Relaxed structures: CdZn2STe2

In CdZn2STe2, a fraction x of the S atoms was replaced by O. Every composition used one cell of 12 atoms with 2 of these sites, and the atoms and the lattice relaxed.

Cd2Zn4SOTe4 (C2), relaxed in PBEsol:
{"group": "C2", "cell": {"a": 5.893, "b": 17.181, "c": 5.888, "beta": 91.08}, "sites": [["Cd", "4c", 0.2382, 0.2249, 0.7728], ["O", "2a", 0, 0.1574, 0], ["S", "2b", 0, 0.6549, 0.5], ["Te", "2a", 0, 0.5118, 0], ["Te", "2a", 0, 0.8366, 0], ["Te", "2b", 0, 0.0148, 0.5], ["Te", "2b", 0, 0.3291, 0.5], ["Zn", "4c", 0.2173, 0.1015, 0.2153], ["Zn", "4c", 0.246, 0.4212, 0.263]]}

CdZn2OTe2 (Imm2), relaxed in r2SCAN:
{"group": "Imm2", "cell": {"a": 4.043, "b": 4.227, "c": 16.42}, "sites": [["Cd", "2a", 0, 0, 0.541], ["O", "2b", 0, 0.5, 0.5926], ["Te", "2b", 0, 0.5, 0.2291], ["Te", "2b", 0, 0.5, 0.9216], ["Zn", "2a", 0, 0, 0.1357], ["Zn", "2a", 0, 0, 0.8299]]}

CdZn2OTe2 (Imm2), relaxed in PBEsol:
{"group": "Imm2", "cell": {"a": 4.01, "b": 4.202, "c": 16.316}, "sites": [["Cd", "2a", 0, 0, 0.5407], ["O", "2b", 0, 0.5, 0.5928], ["Te", "2b", 0, 0.5, 0.2293], ["Te", "2b", 0, 0.5, 0.9216], ["Zn", "2a", 0, 0, 0.1357], ["Zn", "2a", 0, 0, 0.83]]}
